LuNiZnIn (F-43m)

The starting structure is that of LaCu2In (Fm-3m), with Cu replaced by equal parts of Ni and Zn and La replaced by Lu in one ordered arrangement.

VASP relaxed the cell in PBEsol, with PBE PAW potentials (Ni, Zn, In_d, Lu_3), a 450 eV cutoff, Gaussian smearing of 0.1 eV. A copy was also relaxed with the machine-learned potential PET-OMat-S.

Computing times, on virtual CPUs of a shared server
Method | k-points | One run
PBEsol (VASP) | 10×10×10 | 49 s on 1 CPU
PET-OMat-S | n/a | under 1 s on 1 CPU
One run is the wall time to compute the 4-atom cell from scratch, at fixed geometry with those k-points, plus any analysis of its bands, orbitals and charges, which differs between methods.

The density of states is a broadened average over interpolated bands, and can be 20% or more from the value at the Fermi level itself. The properties listed below are for a state with no moment on Ni. The Fermi velocity is from interpolated bands, which at times puts it 10 to 20% too low.

The crystal is cubic (F-43m). Its primitive cell in extended XYZ format, in Å:
4
Lattice="0 3.2304 3.2304 3.2304 0 3.2304 3.2304 3.2304 0" pbc="T T T"
Ni 4.846 4.846 4.846
Zn 1.615 1.615 1.615
In 0 0 0
Lu 3.23 3.23 3.23

At 0 K, PBEsol finds no imaginary vibration at the zone centre.

Formation energy (eV/atom): PBEsol gives −0.372, PET-OMat-S gives −0.338
Volume per atom (Å³): PBEsol gives 16.85, PET-OMat-S gives 17.62
Bulk modulus (GPa): PBEsol gives 103, PET-OMat-S gives 90
Density of states at E_F (states/eV per atom): PBEsol gives 0.47
Shear modulus (GPa): PBEsol gives 41, PET-OMat-S gives 33
Debye temperature from elasticity (K): PBEsol gives 260, PET-OMat-S gives 238
Highest phonon at Γ (cm⁻¹): PBEsol gives 174, PET-OMat-S gives 163
Mean Fermi velocity (10⁵ m/s): PBEsol gives 5.1

It has no band gap in PBEsol.